Relaxed structures from a DFT study of 2H-WSe2 (P63/mmc) with Nb on 12.5% of the W sites (2.0×10²¹ cm⁻³); bulk layered crystal, periodic array of neutral dopants, at the undoped r2SCAN+rVV10 lattice

They can include metastable forms, forms that only their symmetry keeps from distorting, and reference structures, such as a clean host or a free molecule. Many lattices were held, and may come from another functional.

A doped cell (NbW7Se16, net moment 0.3 μB), relaxed in r2SCAN+rVV10 on the undoped crystal's lattice:
{"group": "P-6m2", "cell": {"a": 6.6, "c": 13.151}, "sites": [["Nb", "1c", "1/3", "2/3", 0], ["Se", "2g", 0, 0, 0.1257], ["Se", "2h", "1/3", "2/3", 0.3731], ["Se", "6n", 0.3334, 0.1667, 0.3731], ["Se", "6n", 0.502, 0.004, 0.1283], ["W", "1b", 0, 0, 0.5], ["W", "3j", 0.3358, 0.1679, 0], ["W", "3k", 0.5, 0, 0.5]]}
